Ti7Nb (Im-3m)

This crystal was built from Nb (Im-3m) by replacing 87.5% of the Nb by Ta in an ordered pattern, then replacing Ta by Ti.

The geometry is from PBE (VASP, 450 eV cutoff) under symmetry constraints. Values from the machine-learned potential PET-MAD-S 1.6 follow a separate relaxation.

Computing times, on virtual CPUs of a shared server
Method | k-points | One run
PBE (VASP) | 8×8×8 | 1.9 min on 1 CPU
PET-MAD-S 1.6 | n/a | under 1 s on 1 CPU
One run is the wall time to compute the 8-atom cell from scratch, at fixed geometry with those k-points, plus any analysis of its bands, orbitals and charges, which differs between methods.

A machine-learned potential finds that this structure, once disturbed, distorts and gains at least 51 meV per atom. The density of states is a broadened average over interpolated bands, and can be 20% or more from the value at the Fermi level itself. PBE: This metal's shear constants change too much with the k-mesh or smearing to give.

Property | Method and value
Formation energy (eV/atom) | PBE gives 0.091, PET-MAD-S 1.6 gives 0.121
Volume per atom (Å³) | PBE gives 17.20, PET-MAD-S 1.6 gives 17.41
Bulk modulus (GPa) | PBE gives 114
Density of states at E_F (states/eV per atom) | PBE gives 2.17
Highest phonon at Γ (cm⁻¹) | PBE gives 223, PET-MAD-S 1.6 gives 229

It has no band gap in PBE, and the states at the Fermi level are mainly Ti d.

At 0 K, PBE finds it unstable, with imaginary vibration at the zone centre (down to 136i cm⁻¹). In PBE it is unstable against its elements.

{"space_group": "Im-3m (No. 229)", "abc_angstrom": [6.505, 6.505, 6.505], "angles": [90, 90, 90], "sites": [["Ti", "8c", 0.25, 0.25, 0.25], ["Ti", "6b", 0, 0, 0.5], ["Nb", "2a", 0, 0, 0]]}